Tetragonal RhCd2 from first principles

The starting structure is that of RhPb2 (I4/mcm), with Pb replaced by Cd.

The geometry is from PBEsol (VASP, 450 eV cutoff) under symmetry constraints. Single-point runs followed with r2SCAN (GPAW). Values from the machine-learned potential MACE-MPA-0 follow a separate relaxation.

Computing times, on virtual CPUs of a shared server
Method | k-points | One run
PBEsol (VASP) | 8×8×11 | not given
r2SCAN (GPAW) | 8×8×11 | 4 min on 2 CPUs
MACE-MPA-0 | n/a | under 1 s on 1 CPU
One run is the wall time to compute the 3-atom cell from scratch, at fixed geometry with those k-points, plus any analysis of its bands, orbitals and charges, which differs between methods.

The density of states is a broadened average over interpolated bands, and can be 20% or more from the value at the Fermi level itself. The Fermi velocity is from interpolated bands, which at times puts it 10 to 20% too low.

Formation energy (eV/atom): PBEsol gives −0.096, MACE-MPA-0 gives −0.164
Volume per atom (Å³): PBEsol gives 20.39, MACE-MPA-0 gives 21.94
Bulk modulus (GPa): PBEsol gives 104, MACE-MPA-0 gives 70
Density of states at E_F (states/eV per atom): PBEsol gives 0.36, r2SCAN gives 0.33
Shear modulus (GPa): PBEsol gives 46, MACE-MPA-0 gives 34
Debye temperature from elasticity (K): PBEsol gives 278, MACE-MPA-0 gives 242
Highest phonon at Γ (cm⁻¹): PBEsol gives 229, MACE-MPA-0 gives 193
Mean Fermi velocity (10⁵ m/s): PBEsol gives 7.4, r2SCAN gives 8.0

It has no band gap in PBEsol.

At 0 K, PBEsol finds no imaginary vibration at the zone centre.

The crystal is tetragonal (P4/mmm). Its primitive cell in POSCAR format:
RhCd2
1.0
-4.5166 0 0
0 -4.5166 0
0 0 2.9985
Rh Cd
1 2
Direct
0 0 0.5
0 0.5 0
0.5 0 0